Relaxed structures: CdS

Hydrostatic pressure was applied to CdS. The atoms and the lattice relaxed at each pressure.

CdS (P63mc), at 1.5 GPa, relaxed in r2SCAN (VASP):
{"group": "P6_3mc", "cell": {"a": 4.135, "c": 6.723}, "sites": [["Cd", "2b", "1/3", "2/3", 0.9991], ["S", "2b", "1/3", "2/3", 0.3759]]}

CdS (P63mc), at 1.5 GPa, relaxed in mBEEF (VASP):
{"group": "P6_3mc", "cell": {"a": 4.146, "c": 6.767}, "sites": [["Cd", "2b", "1/3", "2/3", 0.9999], ["S", "2b", "1/3", "2/3", 0.3751]]}

CdS (P63mc), at 3 GPa, relaxed in r2SCAN (VASP):
{"group": "P6_3mc", "cell": {"a": 4.105, "c": 6.677}, "sites": [["Cd", "2b", "1/3", "2/3", 0.9992], ["S", "2b", "1/3", "2/3", 0.3758]]}

CdS (P63mc), at 3 GPa, relaxed in mBEEF (VASP):
{"group": "P6_3mc", "cell": {"a": 4.115, "c": 6.716}, "sites": [["Cd", "2b", "1/3", "2/3", 0.9999], ["S", "2b", "1/3", "2/3", 0.3751]]}

CdS (P63mc), at 6 GPa, relaxed in r2SCAN (VASP):
{"group": "P6_3mc", "cell": {"a": 4.053, "c": 6.6}, "sites": [["Cd", "2b", "1/3", "2/3", 0.9994], ["S", "2b", "1/3", "2/3", 0.3756]]}

CdS (P63mc), at 6 GPa, relaxed in mBEEF (VASP):
{"group": "P6_3mc", "cell": {"a": 4.063, "c": 6.62}, "sites": [["Cd", "2b", "1/3", "2/3", 0.9995], ["S", "2b", "1/3", "2/3", 0.3755]]}
